Monoclinic AuSbO2 from first principles

AuSbO2 was modelled from AuBiO2 (P21/m) by replacing Bi by Sb.

The geometry is from PBEsol (our DFT code, 420 eV cutoff) under symmetry constraints. Values from the hybrid HSE06 (our DFT code) and the machine-learned potential MACE-MPA-0 follow a separate relaxation.

Computing times, on virtual CPUs of a shared AMD EPYC server
Method | k-points | One run
PBEsol (our DFT code) | 4×7×4 | 30 s on 1 CPU
r2SCAN (our DFT code) | 4×7×4 | 33 s on 1 CPU
OFR2 (VASP) | 4×7×4 | not given
M06-2X (VASP) | 3×4×2 | not given
HSE06 (our DFT code) | 3×5×3 | 2 min on 1 CPU
HSE06 (VASP) | 3×4×2 | not given
MACE-MPA-0 | n/a | under 1 s on 1 CPU
One run is the wall time to compute the 8-atom cell from scratch, at fixed geometry with those k-points, plus any analysis of its bands, orbitals and charges, which differs between methods. Semilocal runs correct the energies, forces and stresses of HSE06 (our DFT code) for a coarse k-mesh, and a single run's time leaves them out.

The cell's proportions changed by 23% as it relaxed. Spin-orbit coupling is left out of the properties listed below, though the crystal holds Sb. The HSE06 k-mesh is coarse, which can put its gap about 0.05 eV off.

The crystal is monoclinic (P21/m). Its primitive cell in fractional coordinates:
a, b, c = 6.499, 3.339, 7.179 Å; α, β, γ = 90°, 125.74°, 90°
O 0.0766 0.75 0.7095
O 0.9234 0.25 0.2905
O 0.8084 0.75 0.9155
O 0.1916 0.25 0.0845
Au 0.4405 0.75 0.8081
Au 0.5595 0.25 0.1919
Sb 0.1052 0.75 0.264
Sb 0.8948 0.25 0.736

Sb has 5 O at 2.08 to 2.37 Å.

At 0 K, PBEsol finds no imaginary vibration at the zone centre.

Property | Method and value
Band gap (eV) | PBEsol gives 1.16, HSE06 gives 2.50
Formation energy (eV/atom) | PBEsol gives −0.763, HSE06 gives −0.681, MACE-MPA-0 gives −0.888
Volume per atom (Å³) | PBEsol gives 15.80, HSE06 gives 17.26, MACE-MPA-0 gives 17.38
Mean static permittivity | PBEsol gives 21.7
Bulk modulus (GPa) | PBEsol gives 48, HSE06 gives 25, MACE-MPA-0 gives 38
Harmonic-mean electron mass (m_e) | PBEsol gives 0.629

In PBEsol the gap is indirect; the valence edge is mainly Au d and O p. M06-2X typically makes a semiconductor's gap 2.3 eV too wide. The hybrid M06-2X in the program VASP disagrees on the band gap, giving 5.06 eV.